Relaxed structures: TaVO4

One point defect at a time was put into TaVO4: O vacancy (next to 2 Ta and 1 V); Ta vacancy. The perfect cell has 24 atoms. Its lattice was held, and the atoms relaxed.

A neutral O vacancy (next to 2 Ta and 1 V) in TaVO4 (Cmmm), 24-atom cell, spin-polarized, relaxed in PBEsol (Quantum ESPRESSO):
{"group": "Imm2", "cell": {"a": 6.549, "b": 11.98, "c": 6.654}, "sites": [["O", "2a", 0, 0, 0.1984], ["O", "2b", 0, 0.5, 0.2003], ["O", "2b", 0, 0.5, 0.8064], ["O", "4d", 0, 0.2439, 0.1999], ["O", "4d", 0, 0.2546, 0.7994], ["O", "8e", 0.1957, 0.1231, 0.5129], ["O", "8e", 0.1987, 0.3754, 0.4899], ["Ta", "4d", 0, 0.1203, 0.9866], ["Ta", "4d", 0, 0.3727, 0.0073], ["V", "2a", 0, 0, 0.5003], ["V", "2b", 0, 0.5, 0.503], ["V", "4d", 0, 0.2501, 0.4964]]}

A neutral Ta vacancy in TaVO4 (Cmmm), 24-atom cell, spin-polarized, relaxed in PBEsol (Quantum ESPRESSO):
23
Lattice="0 6.5491 0 -6.654 0 0 3.327 3.2745 5.9901" pbc="T T T"
O -3.342 1.255 0.024
Ta -3.35 3.279 0.014
O -3.341 5.3 0.002
O -0.017 4.474 0.066
V 0.022 3.494 1.414
O -4.658 3.299 1.495
O -2.046 3.298 1.519
V -3.391 6.561 1.503
O -5.169 6.542 1.693
O -1.545 6.544 1.691
Ta -0.063 6.643 2.823
O -0.01 2.006 2.939
O -0.007 4.565 2.906
O -3.355 5.263 3.122
O -3.349 7.813 3.106
Ta -3.272 3.173 3.198
O -1.816 3.287 4.339
O 1.818 3.291 4.328
V 0.054 3.272 4.498
O -1.323 6.527 4.51
O 1.293 6.526 4.525
V -3.379 6.329 4.582
O 3.305 5.375 5.964
